Relaxed structures: La4PdAg3

In La4PdAg3, one Pd atom in 4 was replaced by Zn or Cd. All runs used one cell of 32 atoms, in which the atoms and the lattice relaxed.

La4PdAg3 (P4/mmm), relaxed in PBEsol:
{"group": "P4/mmm", "cell": {"a": 3.706, "c": 14.944}, "sites": [["Ag", "1d", 0.5, 0.5, 0.5], ["Ag", "2h", 0.5, 0.5, 0.2455], ["La", "2g", 0, 0, 0.1145], ["La", "2g", 0, 0, 0.3719], ["Pd", "1c", 0.5, 0.5, 0]]}

La4PdAg3 (P4/mmm), relaxed in HSE06:
{"group": "P4/mmm", "cell": {"a": 3.787, "c": 15.286}, "sites": [["Ag", "1d", 0.5, 0.5, 0.5], ["Ag", "2h", 0.5, 0.5, 0.2459], ["La", "2g", 0, 0, 0.1149], ["La", "2g", 0, 0, 0.3722], ["Pd", "1c", 0.5, 0.5, 0]]}

La4PdAg3 (P4/mmm), relaxed in HSE12:
{"group": "P4/mmm", "cell": {"a": 3.793, "c": 15.289}, "sites": [["Ag", "1d", 0.5, 0.5, 0.5], ["Ag", "2h", 0.5, 0.5, 0.2458], ["La", "2g", 0, 0, 0.1151], ["La", "2g", 0, 0, 0.3723], ["Pd", "1c", 0.5, 0.5, 0]]}

Zn substituting for Pd in La4PdAg3 (P4/mmm), 1 in 4, relaxed in r2SCAN:
{"group": "I4/mmm", "cell": {"a": 7.544, "c": 30.405}, "sites": [["Ag", "4d", 0, 0.5, 0.25], ["Ag", "4e", 0, 0, 0.1291], ["Ag", "4e", 0, 0, 0.244], ["Ag", "4e", 0, 0, 0.3827], ["Ag", "8g", 0, 0.5, 0.1238], ["La", "16m", 0.2439, 0.2439, 0.3137], ["La", "16m", 0.2447, 0.2447, 0.0583], ["Pd", "2a", 0, 0, 0], ["Pd", "4c", 0, 0.5, 0], ["Zn", "2b", 0, 0, 0.5]]}

Zn substituting for Pd in La4PdAg3 (P4/mmm), 1 in 4, relaxed in PBEsol:
{"group": "I4/mmm", "cell": {"a": 7.421, "c": 29.849}, "sites": [["Ag", "4d", 0, 0.5, 0.25], ["Ag", "4e", 0, 0, 0.1316], ["Ag", "4e", 0, 0, 0.2406], ["Ag", "4e", 0, 0, 0.3849], ["Ag", "8g", 0, 0.5, 0.1237], ["La", "16m", 0.2392, 0.2392, 0.3136], ["La", "16m", 0.2426, 0.2426, 0.0583], ["Pd", "2a", 0, 0, 0], ["Pd", "4c", 0, 0.5, 0], ["Zn", "2b", 0, 0, 0.5]]}

Zn substituting for Pd in La4PdAg3 (P4/mmm), 1 in 4, relaxed in HSE06:
{"group": "I4/mmm", "cell": {"a": 7.589, "c": 30.608}, "sites": [["Ag", "4d", 0, 0.5, 0.25], ["Ag", "4e", 0, 0, 0.1276], ["Ag", "4e", 0, 0, 0.2456], ["Ag", "4e", 0, 0, 0.3819], ["Ag", "8g", 0, 0.5, 0.1238], ["La", "16m", 0.2451, 0.2451, 0.0582], ["La", "16m", 0.2462, 0.2462, 0.3136], ["Pd", "2a", 0, 0, 0], ["Pd", "4c", 0, 0.5, 0], ["Zn", "2b", 0, 0, 0.5]]}

Zn substituting for Pd in La4PdAg3 (P4/mmm), 1 in 4, relaxed in HSE12:
{"group": "I4/mmm", "cell": {"a": 7.599, "c": 30.639}, "sites": [["Ag", "4d", 0, 0.5, 0.25], ["Ag", "4e", 0, 0, 0.1182], ["Ag", "4e", 0, 0, 0.2542], ["Ag", "4e", 0, 0, 0.3726], ["Ag", "8g", 0, 0.5, 0.1238], ["La", "16m", 0.2453, 0.2453, 0.4417], ["La", "16m", 0.2465, 0.2465, 0.1864], ["Pd", "2b", 0, 0, 0.5], ["Pd", "4c", 0, 0.5, 0], ["Zn", "2a", 0, 0, 0]]}

Cd substituting for Pd in La4PdAg3 (P4/mmm), 1 in 4, relaxed in r2SCAN:
{"group": "I4/mmm", "cell": {"a": 7.574, "c": 30.334}, "sites": [["Ag", "4d", 0, 0.5, 0.25], ["Ag", "4e", 0, 0, 0.1328], ["Ag", "4e", 0, 0, 0.2415], ["Ag", "4e", 0, 0, 0.3849], ["Ag", "8g", 0, 0.5, 0.1244], ["Cd", "2b", 0, 0, 0.5], ["La", "16m", 0.2392, 0.2392, 0.0595], ["La", "16m", 0.2409, 0.2409, 0.3134], ["Pd", "2a", 0, 0, 0], ["Pd", "4c", 0, 0.5, 0]]}

Cd substituting for Pd in La4PdAg3 (P4/mmm), 1 in 4, relaxed in PBEsol:
{"group": "I4/mmm", "cell": {"a": 7.443, "c": 29.824}, "sites": [["Ag", "4d", 0, 0.5, 0.25], ["Ag", "4e", 0, 0, 0.1344], ["Ag", "4e", 0, 0, 0.2394], ["Ag", "4e", 0, 0, 0.3866], ["Ag", "8g", 0, 0.5, 0.1244], ["Cd", "2b", 0, 0, 0.5], ["La", "16m", 0.2367, 0.2367, 0.3134], ["La", "16m", 0.237, 0.237, 0.0596], ["Pd", "2a", 0, 0, 0], ["Pd", "4c", 0, 0.5, 0]]}

Cd substituting for Pd in La4PdAg3 (P4/mmm), 1 in 4, relaxed in HSE06:
{"group": "I4/mmm", "cell": {"a": 7.619, "c": 30.57}, "sites": [["Ag", "4d", 0, 0.5, 0.25], ["Ag", "4e", 0, 0, 0.1304], ["Ag", "4e", 0, 0, 0.2439], ["Ag", "4e", 0, 0, 0.3833], ["Ag", "8g", 0, 0.5, 0.1242], ["Cd", "2b", 0, 0, 0.5], ["La", "16m", 0.2404, 0.2404, 0.0592], ["La", "16m", 0.2443, 0.2443, 0.3134], ["Pd", "2a", 0, 0, 0], ["Pd", "4c", 0, 0.5, 0]]}

Cd substituting for Pd in La4PdAg3 (P4/mmm), 1 in 4, relaxed in HSE12:
{"group": "I4/mmm", "cell": {"a": 7.628, "c": 30.612}, "sites": [["Ag", "4d", 0, 0.5, 0.25], ["Ag", "4e", 0, 0, 0.1168], ["Ag", "4e", 0, 0, 0.2558], ["Ag", "4e", 0, 0, 0.37], ["Ag", "8g", 0, 0.5, 0.1241], ["Cd", "2a", 0, 0, 0], ["La", "16m", 0.2406, 0.2406, 0.4408], ["La", "16m", 0.2448, 0.2448, 0.1866], ["Pd", "2b", 0, 0, 0.5], ["Pd", "4c", 0, 0.5, 0]]}
